Relaxed structures: SrAg2Bi2

Films of SrAg2Bi2 with (100) faces were cut to different thicknesses. Each has the bulk's composition, and bare surfaces. Indices refer to the conventional cell of the ordered crystal (P4/nmm). The in-plane lattice was held at the bulk's, and all atoms relaxed.

SrAg2Bi2 (P4/nmm), relaxed in PBEsol:
{"group": "P4/nmm", "origin": 2, "cell": {"a": 4.728, "c": 12.268}, "sites": [["Ag", "2a", 0.25, 0.75, 0], ["Ag", "2c", 0.25, 0.25, 0.3576], ["Bi", "2b", 0.25, 0.75, 0.5], ["Bi", "2c", 0.25, 0.25, 0.1344], ["Sr", "2c", 0.25, 0.25, 0.7676]]}

The (100) surface of SrAg2Bi2 (P4/nmm), 4.7 Å film, relaxed in r2SCAN:
10
Lattice="4.7778 0 0 0 12.4431 0 0 0 15.3639" pbc="T T F"
Bi 0 1.542 6.022
Ag 0 4.313 6.545
Bi 2.389 6.254 6.596
Ag 2.389 0.08 6.938
Sr 0 9.445 7.202
Sr 2.389 2.999 8.162
Ag 0 12.364 8.426
Bi 0 6.189 8.768
Ag 2.389 8.13 8.819
Bi 2.389 10.901 9.342

The (100) surface of SrAg2Bi2 (P4/nmm), 4.7 Å film, relaxed in PBEsol:
10
Lattice="4.7278 0 0 0 12.2688 0 0 0 15.3639" pbc="T T F"
Bi 0 1.523 6.043
Ag 0 4.259 6.646
Bi 2.364 6.113 6.57
Ag 2.364 0.076 6.929
Sr 0 9.352 7.136
Sr 2.364 2.917 8.228
Ag 0 12.193 8.435
Ag 2.364 8.01 8.718
Bi 0 6.156 8.794
Bi 2.364 10.746 9.321

The (100) surface of SrAg2Bi2 (P4/nmm), 7.1 Å film, relaxed in r2SCAN:
15
Lattice="4.7778 0 0 0 12.4431 0 0 0 17.7278" pbc="T T F"
Bi 0 1.639 6.113
Bi 2.389 6.246 6.239
Ag 0 4.416 6.473
Sr 0 9 6.824
Ag 2.389 0.421 7.229
Ag 0 0.762 8.864
Sr 2.389 3.327 8.864
Bi 0 6.053 8.864
Ag 2.389 7.606 8.864
Bi 2.389 10.475 8.864
Ag 2.389 0.421 10.498
Sr 0 9 10.904
Ag 0 4.416 11.255
Bi 2.389 6.246 11.489
Bi 0 1.639 11.615

The (100) surface of SrAg2Bi2 (P4/nmm), 7.1 Å film, relaxed in PBEsol:
15
Lattice="4.7278 0 0 0 12.2688 0 0 0 17.7278" pbc="T T F"
Bi 0 1.616 6.135
Bi 2.364 6.147 6.266
Ag 0 4.365 6.516
Sr 0 8.882 6.835
Ag 2.364 0.427 7.218
Ag 0 0.647 8.864
Sr 2.364 3.255 8.864
Bi 0 5.976 8.864
Ag 2.364 7.531 8.864
Bi 2.364 10.377 8.864
Ag 2.364 0.427 10.51
Sr 0 8.882 10.893
Ag 0 4.365 11.212
Bi 2.364 6.147 11.462
Bi 0 1.616 11.593

The (100) surface of SrAg2Bi2 (P4/nmm), 9.5 Å film, relaxed in r2SCAN:
20
Lattice="4.7778 0 0 0 12.4431 0 0 0 20.0917" pbc="T T F"
Bi 0 1.591 5.971
Bi 2.389 6.277 6.389
Ag 0 4.327 6.557
Ag 2.389 0.28 6.908
Sr 0 9.38 7.005
Ag 0 0.103 8.501
Sr 2.389 3.031 8.62
Bi 0 6.216 8.744
Ag 2.389 7.95 8.894
Bi 2.389 10.754 9.059
Bi 0 1.689 11.032
Ag 0 4.493 11.197
Bi 2.389 6.227 11.347
Sr 0 9.412 11.471
Ag 2.389 12.34 11.59
Sr 2.389 3.063 13.087
Ag 0 12.163 13.184
Ag 2.389 8.116 13.534
Bi 0 6.166 13.702
Bi 2.389 10.852 14.121

The (100) surface of SrAg2Bi2 (P4/nmm), 9.5 Å film, relaxed in PBEsol:
20
Lattice="4.7278 0 0 0 12.2688 0 0 0 20.0917" pbc="T T F"
Bi 0 1.634 5.994
Bi 2.364 6.2 6.427
Ag 0 4.352 6.594
Ag 2.364 0.304 6.903
Sr 0 9.264 7.014
Ag 0 0.093 8.461
Sr 2.364 3.014 8.639
Bi 0 6.152 8.821
Ag 2.364 7.889 8.879
Bi 2.364 10.679 9.09
Bi 0 1.59 11.001
Ag 0 4.379 11.212
Bi 2.364 6.116 11.271
Sr 0 9.255 11.452
Ag 2.364 12.175 11.63
Sr 2.364 3.005 13.077
Ag 0 11.964 13.188
Ag 2.364 7.917 13.498
Bi 0 6.069 13.664
Bi 2.364 10.635 14.097
